Relaxed structures: SnGeSi2O8

The amount of F in SnGeSi2O8 was varied, by putting it in place of one O atom (site 4 of 8) in cells of 24 and 12 atoms. In each cell the atoms and the lattice relaxed.

F substituting for O (site 4 of 8) in SnGeSi2O8 (Pm), 6.25% F, relaxed in r2SCAN (VASP):
24
Lattice="-2.896 0.0443 -4.3986 -2.896 -0.0443 4.3986 2.896 9.0285 -0.0753" pbc="T T T"
Si -2.801 0.124 -4.293
O -1.448 3.519 -3.543
O -2.88 1.411 -3.093
Si -1.448 2.328 -2.321
Sn -1.448 6.861 -2.241
O -2.885 2.99 -1.446
O -0.011 2.99 -1.446
O 0.016 7.952 -1.247
F -1.448 1.073 -1.001
O -1.448 5.169 -0.918
O -4.344 0.966 -0.832
Ge -2.873 4.344 -0.035
Ge -0.023 4.344 -0.035
Si -2.991 0.08 0.106
O 1.448 8.494 0.679
O -1.448 8.341 0.789
O -1.448 3.425 0.893
O -2.88 5.829 1.161
O -0.016 5.829 1.161
O -2.913 1.367 1.305
Si -1.448 2.168 2.195
Sn -1.448 6.736 2.263
O -0.016 7.908 3.151
O -1.448 5.111 3.52

F substituting for O (site 4 of 8) in SnGeSi2O8 (Pm), 6.25% F, relaxed in PBEsol (VASP):
24
Lattice="-2.9023 0.0434 -4.4088 -2.9023 -0.0434 4.4088 2.9023 9.0525 -0.0735" pbc="T T T"
Si -2.81 0.127 -4.307
O -1.451 3.53 -3.553
O -2.885 1.416 -3.095
Si -1.451 2.334 -2.327
Sn -1.451 6.882 -2.245
O -2.889 2.995 -1.448
O -0.013 2.995 -1.448
O 0.016 7.97 -1.254
F -1.451 1.065 -0.984
O -1.451 5.182 -0.92
O -4.353 0.969 -0.833
Ge -2.879 4.356 -0.034
Ge -0.023 4.356 -0.034
Si -2.994 0.083 0.102
O 1.451 8.514 0.686
O -1.451 8.366 0.792
O -1.451 3.439 0.899
O -2.89 5.851 1.162
O -0.013 5.851 1.162
O -2.919 1.373 1.314
Si -1.451 2.172 2.202
Sn -1.451 6.752 2.266
O -0.016 7.927 3.155
O -1.451 5.119 3.525

F substituting for O (site 4 of 8) in SnGeSi2O8 (Pm), 12.5% F, relaxed in r2SCAN (VASP):
12
Lattice="-2.9116 0 0 0 0.3554 -4.6266 0 -9.3576 0.6989" pbc="T T T"
Si 0 0.117 -4.034
O -1.456 -5.553 -3.455
O -1.456 -0.448 -3.424
O 0 -7.634 -2.976
O 0 -3.216 -2.931
Si -1.456 -6.69 -2.095
Sn -1.456 -2.36 -1.732
O 0 -5.928 -1.346
F -1.456 -7.863 -0.952
O 0 -0.831 -0.915
O -1.456 -4.01 -0.403
Ge 0 -4.917 0.348

F substituting for O (site 4 of 8) in SnGeSi2O8 (Pm), 12.5% F, relaxed in PBEsol (VASP):
12
Lattice="-2.9261 0 0 0 0.3603 -4.649 0 -9.3489 0.7128" pbc="T T T"
Si 0 0.112 -4.049
O -1.463 -5.543 -3.47
O -1.463 -0.451 -3.434
O 0 -7.618 -2.986
O 0 -3.198 -2.939
Si -1.463 -6.679 -2.1
Sn -1.463 -2.359 -1.736
O 0 -5.908 -1.355
F -1.463 -7.856 -0.953
O 0 -0.854 -0.916
O -1.463 -3.994 -0.391
Ge 0 -4.909 0.356
